Computed properties of HfZrTaTeSe5 (Cm)

HfZrTaTeSe5 was derived from HfZrTaS6 (Cm; itself made from HfS2 by substitution) by replacing S by Te, then replacing 83.3% of the Te by Se in an ordered pattern.

How was it computed?
We optimised the atoms and lattice with plane-wave r2SCAN+D3(BJ) in our DFT code, keeping the symmetry. For comparison we relaxed it with the hybrid HSE06+D3(BJ) (our DFT code) and rVV10 (our DFT code).

Computing times, on virtual CPUs of a shared Intel Xeon server
Method | k-points | One run
r2SCAN+D3(BJ) (our DFT code) | 8×8×4 | 3.6 min on 2 CPUs
r2SCAN+D3(BJ) (VASP) | 8×8×4 | not given
rVV10 (our DFT code) | 8×8×4 | 3.2 min on 1 CPU
r2SCAN+rVV10 (our DFT code) | 8×8×4 | 3.6 min on 1 CPU
HSE06+D3(BJ) (our DFT code) | 8×8×4 | 2.1 min on 12 CPUs
One run is the wall time to compute the 9-atom cell from scratch, at fixed geometry with those k-points, plus any analysis of its bands, orbitals and charges, which differs between methods.

HSE06+D3(BJ) (our DFT code): In tests on layered crystals, this functional made a layer's own lattice about 1% too small, and put the layers about 3% too close. HSE06+D3(BJ) tends to make a metal's bands too wide and its moments too large, so a GGA is often nearer to measurement. The density of states is a broadened average over interpolated bands, and can be 20% or more from the value at the Fermi level itself.

Where are the atoms?
{"space_group": "Cm (No. 8)", "abc_angstrom": [14.325, 3.695, 9.009], "angles": [90, 107.94, 90], "sites": [["Se", "2a", 0.299, 0, 0.3557], ["Se", "2a", 0.0325, 0, 0.3087], ["Se", "2a", 0.9711, 0, 0.6881], ["Te", "2a", 0.6807, 0, 0.6454], ["Se", "2a", 0.6453, 0, 0.0326], ["Se", "2a", 0.3646, 0, 0.973], ["Zr", "2a", 0.0043, 0, 0.0018], ["Hf", "2a", 0.3372, 0, 0.6662], ["Ta", "2a", 0.6653, 0, 0.3284]]}

What is known of its stability?
Its r2SCAN+D3(BJ) energy of mixing from HfZrTaTe6 and HfZrTaSe6 in the Cm structure is +12 meV/atom.

What does the calculation predict?
Property | Method and value
Formation energy (eV/atom) | r2SCAN+D3(BJ) gives −1.221, HSE06+D3(BJ) gives −1.196, rVV10 gives −0.992
Volume per atom (Å³) | r2SCAN+D3(BJ) gives 25.20, HSE06+D3(BJ) gives 23.23, rVV10 gives 25.85
Density of states within 0.4 eV of E_F (states/eV per atom) | r2SCAN+D3(BJ) gives 0.36, HSE06+D3(BJ) gives 0.28, rVV10 gives 0.41

It has no band gap in r2SCAN+D3(BJ). It has none in HSE06+D3(BJ) either.